Relaxed structures: Y2ZrZn3

One point defect at a time was put into Y2ZrZn3: Zr-on-Zn antisite (8-fold site); Y vacancy; Zr-on-Y antisite. The perfect cell has 36 atoms. Its lattice was held, and the atoms relaxed.

Y2ZrZn3 (P-3m1), relaxed in PBEsol:
{"group": "P-3m1", "cell": {"a": 4.853, "c": 5.981}, "sites": [["Y", "2d", "1/3", "2/3", 0.6726], ["Zn", "1b", 0, 0, 0.5], ["Zn", "2d", "1/3", "2/3", 0.1592], ["Zr", "1a", 0, 0, 0]]}

Y2ZrZn3 (P-3m1), relaxed in r2SCAN+SOC:
{"group": "P-3m1", "cell": {"a": 4.913, "c": 6.045}, "sites": [["Y", "2d", "1/3", "2/3", 0.6729], ["Zn", "1b", 0, 0, 0.5], ["Zn", "2d", "1/3", "2/3", 0.1595], ["Zr", "1a", 0, 0, 0]]}

A neutral Zr-on-Zn antisite (8-fold site) in Y2ZrZn3 (P-3m1), 36-atom cell, relaxed in r2SCAN:
{"group": "P31m", "cell": {"a": 8.51, "c": 12.09}, "sites": [["Y", "3c", 0, 0.322, 0.3422], ["Y", "3c", 0, 0.3322, 0.8364], ["Y", "3c", 0, 0.6438, 0.159], ["Y", "3c", 0, 0.6646, 0.6623], ["Zn", "1a", 0, 0, 0.7456], ["Zn", "2b", "1/3", "2/3", 0.2636], ["Zn", "2b", "1/3", "2/3", 0.7487], ["Zn", "3c", 0, 0.31, 0.0845], ["Zn", "3c", 0, 0.3348, 0.5833], ["Zn", "3c", 0, 0.6604, 0.4169], ["Zn", "3c", 0, 0.663, 0.9181], ["Zr", "1a", 0, 0, 0.2084], ["Zr", "1a", 0, 0, 0.5093], ["Zr", "1a", 0, 0, 0.993], ["Zr", "2b", "1/3", "2/3", 0.5032], ["Zr", "2b", "1/3", "2/3", 0.9909]]}

A neutral Zr-on-Zn antisite (8-fold site) in Y2ZrZn3 (P-3m1), 36-atom cell, relaxed in PBEsol:
{"group": "P31m", "cell": {"a": 8.406, "c": 11.962}, "sites": [["Y", "3c", 0, 0.3212, 0.341], ["Y", "3c", 0, 0.3321, 0.8357], ["Y", "3c", 0, 0.6455, 0.1602], ["Y", "3c", 0, 0.6655, 0.663], ["Zn", "1a", 0, 0, 0.7453], ["Zn", "2b", "1/3", "2/3", 0.2631], ["Zn", "2b", "1/3", "2/3", 0.7492], ["Zn", "3c", 0, 0.313, 0.0828], ["Zn", "3c", 0, 0.3349, 0.5829], ["Zn", "3c", 0, 0.6581, 0.4182], ["Zn", "3c", 0, 0.663, 0.9186], ["Zr", "1a", 0, 0, 0.2072], ["Zr", "1a", 0, 0, 0.5081], ["Zr", "1a", 0, 0, 0.9909], ["Zr", "2b", "1/3", "2/3", 0.5034], ["Zr", "2b", "1/3", "2/3", 0.9931]]}

A neutral Zr-on-Zn antisite (8-fold site) in Y2ZrZn3 (P-3m1), 36-atom cell, relaxed in r2SCAN+SOC:
{"group": "P31m", "cell": {"a": 8.509, "c": 12.09}, "sites": [["Y", "3c", 0, 0.3351, 0.3377], ["Y", "3c", 0, 0.3564, 0.841], ["Y", "3c", 0, 0.6676, 0.1636], ["Y", "3c", 0, 0.6782, 0.6579], ["Zn", "1a", 0, 0, 0.2541], ["Zn", "2b", "1/3", "2/3", 0.2515], ["Zn", "2b", "1/3", "2/3", 0.7363], ["Zn", "3c", 0, 0.3368, 0.0819], ["Zn", "3c", 0, 0.3397, 0.5832], ["Zn", "3c", 0, 0.6649, 0.4167], ["Zn", "3c", 0, 0.6901, 0.9155], ["Zr", "1a", 0, 0, 0.0069], ["Zr", "1a", 0, 0, 0.4906], ["Zr", "1a", 0, 0, 0.7914], ["Zr", "2b", "1/3", "2/3", 0.0091], ["Zr", "2b", "1/3", "2/3", 0.4968]]}

A neutral Y vacancy in Y2ZrZn3 (P-3m1), 36-atom cell, relaxed in r2SCAN (doubtful: the result may have an error that comes from the set-up or the analysis):
{"group": "P31m", "cell": {"a": 8.51, "c": 12.09}, "sites": [["Y", "1a", 0, 0, 0.6552], ["Y", "2b", "1/3", "2/3", 0.1596], ["Y", "2b", "1/3", "2/3", 0.6652], ["Y", "3c", 0, 0.6491, 0.3345], ["Y", "3c", 0, 0.6851, 0.8431], ["Zn", "1a", 0, 0, 0.3813], ["Zn", "1a", 0, 0, 0.9782], ["Zn", "2b", "1/3", "2/3", 0.4275], ["Zn", "2b", "1/3", "2/3", 0.9134], ["Zn", "3c", 0, 0.2829, 0.2349], ["Zn", "3c", 0, 0.344, 0.749], ["Zn", "3c", 0, 0.6558, 0.5798], ["Zn", "3c", 0, 0.7302, 0.0944], ["Zr", "3c", 0, 0.3186, 0.495], ["Zr", "3c", 0, 0.3483, 0.9994]]}

A neutral Y vacancy in Y2ZrZn3 (P-3m1), 36-atom cell, relaxed in PBEsol (doubtful: the result may have an error that comes from the set-up or the analysis):
{"group": "P31m", "cell": {"a": 8.406, "c": 11.962}, "sites": [["Y", "1a", 0, 0, 0.6545], ["Y", "2b", "1/3", "2/3", 0.1598], ["Y", "2b", "1/3", "2/3", 0.6657], ["Y", "3c", 0, 0.6471, 0.3348], ["Y", "3c", 0, 0.6856, 0.8431], ["Zn", "1a", 0, 0, 0.3788], ["Zn", "1a", 0, 0, 0.9781], ["Zn", "2b", "1/3", "2/3", 0.4285], ["Zn", "2b", "1/3", "2/3", 0.9131], ["Zn", "3c", 0, 0.2797, 0.2348], ["Zn", "3c", 0, 0.3437, 0.7484], ["Zn", "3c", 0, 0.6554, 0.58], ["Zn", "3c", 0, 0.7304, 0.0948], ["Zr", "3c", 0, 0.3179, 0.495], ["Zr", "3c", 0, 0.3495, 0.9993]]}

A neutral Y vacancy in Y2ZrZn3 (P-3m1), 36-atom cell, relaxed in r2SCAN+SOC (doubtful: the result may have an error that comes from the set-up or the analysis):
{"group": "P31m", "cell": {"a": 8.509, "c": 12.09}, "sites": [["Y", "1a", 0, 0, 0.3448], ["Y", "2b", "1/3", "2/3", 0.3347], ["Y", "2b", "1/3", "2/3", 0.8404], ["Y", "3c", 0, 0.3149, 0.1569], ["Y", "3c", 0, 0.3509, 0.6655], ["Zn", "1a", 0, 0, 0.0218], ["Zn", "1a", 0, 0, 0.6188], ["Zn", "2b", "1/3", "2/3", 0.0866], ["Zn", "2b", "1/3", "2/3", 0.5725], ["Zn", "3c", 0, 0.2696, 0.9056], ["Zn", "3c", 0, 0.3442, 0.4202], ["Zn", "3c", 0, 0.656, 0.251], ["Zn", "3c", 0, 0.7172, 0.7651], ["Zr", "3c", 0, 0.6516, 0.0006], ["Zr", "3c", 0, 0.6814, 0.505]]}

A neutral Zr-on-Y antisite in Y2ZrZn3 (P-3m1), 36-atom cell, relaxed in r2SCAN (doubtful: the result may have an error that comes from the set-up or the analysis):
{"group": "P31m", "cell": {"a": 8.51, "c": 12.09}, "sites": [["Y", "1a", 0, 0, 0.6587], ["Y", "2b", "1/3", "2/3", 0.1645], ["Y", "2b", "1/3", "2/3", 0.6649], ["Y", "3c", 0, 0.6604, 0.3351], ["Y", "3c", 0, 0.668, 0.8376], ["Zn", "1a", 0, 0, 0.4046], ["Zn", "1a", 0, 0, 0.9233], ["Zn", "2b", "1/3", "2/3", 0.4228], ["Zn", "2b", "1/3", "2/3", 0.9207], ["Zn", "3c", 0, 0.3186, 0.2485], ["Zn", "3c", 0, 0.3343, 0.7515], ["Zn", "3c", 0, 0.6624, 0.5786], ["Zn", "3c", 0, 0.6754, 0.0826], ["Zr", "1a", 0, 0, 0.158], ["Zr", "3c", 0, 0.3294, 0.4998], ["Zr", "3c", 0, 0.335, 0.0029]]}

A neutral Zr-on-Y antisite in Y2ZrZn3 (P-3m1), 36-atom cell, relaxed in PBEsol (doubtful: the result may have an error that comes from the set-up or the analysis):
{"group": "P31m", "cell": {"a": 8.406, "c": 11.962}, "sites": [["Y", "1a", 0, 0, 0.6584], ["Y", "2b", "1/3", "2/3", 0.1647], ["Y", "2b", "1/3", "2/3", 0.6653], ["Y", "3c", 0, 0.6605, 0.3349], ["Y", "3c", 0, 0.668, 0.8376], ["Zn", "1a", 0, 0, 0.4047], ["Zn", "1a", 0, 0, 0.9232], ["Zn", "2b", "1/3", "2/3", 0.4234], ["Zn", "2b", "1/3", "2/3", 0.9209], ["Zn", "3c", 0, 0.3186, 0.2483], ["Zn", "3c", 0, 0.3341, 0.7512], ["Zn", "3c", 0, 0.6621, 0.5787], ["Zn", "3c", 0, 0.6753, 0.0824], ["Zr", "1a", 0, 0, 0.1583], ["Zr", "3c", 0, 0.3292, 0.4995], ["Zr", "3c", 0, 0.335, 0.0028]]}

A neutral Zr-on-Y antisite in Y2ZrZn3 (P-3m1), 36-atom cell, relaxed in r2SCAN+SOC (doubtful: the result may have an error that comes from the set-up or the analysis):
{"group": "P31m", "cell": {"a": 8.509, "c": 12.09}, "sites": [["Y", "1a", 0, 0, 0.3413], ["Y", "2b", "1/3", "2/3", 0.3351], ["Y", "2b", "1/3", "2/3", 0.8355], ["Y", "3c", 0, 0.332, 0.1624], ["Y", "3c", 0, 0.3396, 0.6649], ["Zn", "1a", 0, 0, 0.0767], ["Zn", "1a", 0, 0, 0.5954], ["Zn", "2b", "1/3", "2/3", 0.0793], ["Zn", "2b", "1/3", "2/3", 0.5772], ["Zn", "3c", 0, 0.3246, 0.9174], ["Zn", "3c", 0, 0.3376, 0.4214], ["Zn", "3c", 0, 0.6657, 0.2485], ["Zn", "3c", 0, 0.6814, 0.7515], ["Zr", "1a", 0, 0, 0.842], ["Zr", "3c", 0, 0.665, 0.9971], ["Zr", "3c", 0, 0.6706, 0.5002]]}
